Relaxed structures: Cu2FeGeS4

One point defect at a time was put into Cu2FeGeS4: Cu vacancy; Ge vacancy; Fe-on-Ge antisite. The perfect cell has 32 atoms. Its lattice was held, and the atoms relaxed.

Cu2FeGeS4 (I-42m), spin-polarized, not the ground state, relaxed in PBE:
{"group": "I-42m", "cell": {"a": 5.332, "c": 10.569}, "sites": [["Cu", "4d", 0, 0.5, 0.25], ["Fe", "2a", 0, 0, 0], ["Ge", "2b", 0, 0, 0.5], ["S", "8i", 0.2491, 0.2491, 0.1258]]}

A neutral Cu vacancy in Cu2FeGeS4 (I-42m), 32-atom cell, spin-polarized, not the ground state, relaxed in PBE:
{"group": "I-4", "cell": {"a": 7.541, "c": 21.137}, "sites": [["Cu", "2a", 0, 0, 0], ["Cu", "2b", 0, 0, 0.5], ["Cu", "2d", 0, 0.5, 0.75], ["Cu", "4e", 0, 0, 0.2533], ["Cu", "4f", 0, 0.5, 0.0007], ["Fe", "8g", 0.2463, 0.7498, 0.374], ["Ge", "8g", 0.2456, 0.2483, 0.3739], ["S", "8g", 0, 0.7506, 0.0625], ["S", "8g", 0.0006, 0.2552, 0.3118], ["S", "8g", 0.0008, 0.7514, 0.812], ["S", "8g", 0.002, 0.2509, 0.5619]]}

A neutral Ge vacancy in Cu2FeGeS4 (I-42m), 32-atom cell, spin-polarized, not the ground state, relaxed in PBE:
{"group": "I-4m2", "cell": {"a": 7.541, "c": 21.137}, "sites": [["Cu", "16j", 0.2417, 0.2528, 0.6231], ["Fe", "4e", 0, 0, 0.2519], ["Fe", "4f", 0, 0.5, 0.5052], ["Ge", "2a", 0, 0, 0], ["Ge", "2c", 0, 0.5, 0.25], ["Ge", "2d", 0, 0.5, 0.75], ["S", "8i", 0, 0.2442, 0.812], ["S", "8i", 0, 0.2482, 0.3149], ["S", "8i", 0, 0.2543, 0.0625], ["S", "8i", 0, 0.2609, 0.5615]]}

A neutral Fe-on-Ge antisite in Cu2FeGeS4 (I-42m), 32-atom cell, spin-polarized, not the ground state, relaxed in PBE:
{"group": "I-4m2", "cell": {"a": 7.541, "c": 21.137}, "sites": [["Cu", "16j", 0.2459, 0.2508, 0.624], ["Fe", "2b", 0, 0, 0.5], ["Fe", "4e", 0, 0, 0.2505], ["Fe", "4f", 0, 0.5, 0.502], ["Ge", "2a", 0, 0, 0], ["Ge", "2c", 0, 0.5, 0.25], ["Ge", "2d", 0, 0.5, 0.75], ["S", "8i", 0, 0.2474, 0.8128], ["S", "8i", 0, 0.2481, 0.5617], ["S", "8i", 0, 0.2483, 0.3136], ["S", "8i", 0, 0.2539, 0.0629]]}
